Relaxed structures: IrSn

Superlattices of IrSn and IrGe were built with (001) interfaces. Each has n planes of Sn and then n of Ge, and n was varied. Indices refer to the conventional cell of the ordered crystal (Cmcm). On the hexagonal axes of the simpler crystal in which Sn and Ir aren't told apart, (001) is of the type {0001}. Each stands free: its atoms and lattice relaxed, so the two kinds of layer share one in-plane lattice. The two pure crystals are given unstrained, in the same structure.

IrSn (P63/mmc), relaxed in SOGGA (VASP):
{"group": "P6_3/mmc", "cell": {"a": 3.968, "c": 5.578}, "sites": [["Ir", "2a", 0, 0, 0], ["Sn", "2d", "1/3", "2/3", 0.75]]}

IrSn (P63/mmc), relaxed in WC (GPAW):
{"group": "P6_3/mmc", "cell": {"a": 3.981, "c": 5.606}, "sites": [["Ir", "2a", 0, 0, 0], ["Sn", "2d", "1/3", "2/3", 0.75]]}

IrSn (P63/mmc), relaxed in revTPSS (VASP):
{"group": "P6_3/mmc", "cell": {"a": 3.977, "c": 5.617}, "sites": [["Ir", "2a", 0, 0, 0], ["Sn", "2d", "1/3", "2/3", 0.75]]}

Ir2SnGe (P-6m2), 1 + 1 superlattice, unstable to distortion according to a learned potential, relaxed in PBEsol (VASP):
{"group": "P-6m2", "cell": {"a": 3.821, "c": 5.589}, "sites": [["Ge", "1a", 0, 0, 0], ["Ir", "2i", "2/3", "1/3", 0.2356], ["Sn", "1d", "1/3", "2/3", 0.5]]}

Ir2SnGe (P-6m2), 1 + 1 superlattice, unstable to distortion according to a learned potential, relaxed in SOGGA (VASP):
{"group": "P-6m2", "cell": {"a": 3.806, "c": 5.573}, "sites": [["Ge", "1a", 0, 0, 0], ["Ir", "2i", "2/3", "1/3", 0.2356], ["Sn", "1d", "1/3", "2/3", 0.5]]}

Ir2SnGe (P-6m2), 1 + 1 superlattice, unstable to distortion according to a learned potential, relaxed in WC (GPAW):
{"group": "P-6m2", "cell": {"a": 3.824, "c": 5.593}, "sites": [["Ge", "1a", 0, 0, 0], ["Ir", "2i", "2/3", "1/3", 0.2357], ["Sn", "1d", "1/3", "2/3", 0.5]]}

Ir2SnGe (P-6m2), 1 + 1 superlattice, unstable to distortion according to a learned potential, relaxed in revTPSS (VASP):
{"group": "P-6m2", "cell": {"a": 3.805, "c": 5.612}, "sites": [["Ge", "1a", 0, 0, 0], ["Ir", "2i", "2/3", "1/3", 0.2347], ["Sn", "1d", "1/3", "2/3", 0.5]]}

Ir2SnGe (P-3m1), 2 + 2 superlattice, unstable to distortion according to a learned potential, relaxed in PBEsol (VASP):
{"group": "P-3m1", "cell": {"a": 3.824, "c": 11.159}, "sites": [["Ge", "2d", "1/3", "2/3", 0.8798], ["Ir", "1a", 0, 0, 0], ["Ir", "1b", 0, 0, 0.5], ["Ir", "2c", 0, 0, 0.2383], ["Sn", "2d", "1/3", "2/3", 0.3698]]}

Ir2SnGe (P-6m2), 3 + 3 superlattice, unstable to distortion according to a learned potential, relaxed in r2SCAN (VASP):
{"group": "P-6m2", "cell": {"a": 3.838, "c": 16.824}, "sites": [["Ge", "1c", "1/3", "2/3", 0], ["Ge", "2g", 0, 0, 0.1589], ["Ir", "2i", "2/3", "1/3", 0.08], ["Ir", "2i", "2/3", "1/3", 0.2383], ["Ir", "2i", "2/3", "1/3", 0.4134], ["Sn", "1b", 0, 0, 0.5], ["Sn", "2h", "1/3", "2/3", 0.3257]]}

Ir2SnGe (P-6m2), 3 + 3 superlattice, unstable to distortion according to a learned potential, relaxed in PBEsol (VASP):
{"group": "P-6m2", "cell": {"a": 3.826, "c": 16.722}, "sites": [["Ge", "1c", "1/3", "2/3", 0], ["Ge", "2g", 0, 0, 0.159], ["Ir", "2i", "2/3", "1/3", 0.08], ["Ir", "2i", "2/3", "1/3", 0.2385], ["Ir", "2i", "2/3", "1/3", 0.4134], ["Sn", "1b", 0, 0, 0.5], ["Sn", "2h", "1/3", "2/3", 0.3258]]}

Ir2SnGe (P-3m1), 4 + 4 superlattice, unstable to distortion according to a learned potential, relaxed in r2SCAN (VASP):
{"group": "P-3m1", "cell": {"a": 3.839, "c": 22.426}, "sites": [["Ge", "2d", "1/3", "2/3", 0.0591], ["Ge", "2d", "1/3", "2/3", 0.8209], ["Ir", "1a", 0, 0, 0], ["Ir", "1b", 0, 0, 0.5], ["Ir", "2c", 0, 0, 0.1199], ["Ir", "2c", 0, 0, 0.2386], ["Ir", "2c", 0, 0, 0.37], ["Sn", "2d", "1/3", "2/3", 0.3042], ["Sn", "2d", "1/3", "2/3", 0.5655]]}

Ir2SnGe (P-3m1), 4 + 4 superlattice, unstable to distortion according to a learned potential, relaxed in PBEsol (VASP):
{"group": "P-3m1", "cell": {"a": 3.827, "c": 22.287}, "sites": [["Ge", "2d", "1/3", "2/3", 0.0593], ["Ge", "2d", "1/3", "2/3", 0.8208], ["Ir", "1a", 0, 0, 0], ["Ir", "1b", 0, 0, 0.5], ["Ir", "2c", 0, 0, 0.12], ["Ir", "2c", 0, 0, 0.2388], ["Ir", "2c", 0, 0, 0.37], ["Sn", "2d", "1/3", "2/3", 0.3043], ["Sn", "2d", "1/3", "2/3", 0.5654]]}

IrGe (P63/mmc), unstable to distortion according to a learned potential, relaxed in SOGGA (VASP):
{"group": "P6_3/mmc", "cell": {"a": 3.665, "c": 5.459}, "sites": [["Ge", "2d", "1/3", "2/3", 0.75], ["Ir", "2a", 0, 0, 0]]}

IrGe (P63/mmc), unstable to distortion according to a learned potential, relaxed in WC (GPAW):
{"group": "P6_3/mmc", "cell": {"a": 3.685, "c": 5.479}, "sites": [["Ge", "2d", "1/3", "2/3", 0.75], ["Ir", "2a", 0, 0, 0]]}

IrGe (P63/mmc), unstable to distortion according to a learned potential, relaxed in revTPSS (VASP):
{"group": "P6_3/mmc", "cell": {"a": 3.658, "c": 5.482}, "sites": [["Ge", "2d", "1/3", "2/3", 0.75], ["Ir", "2a", 0, 0, 0]]}
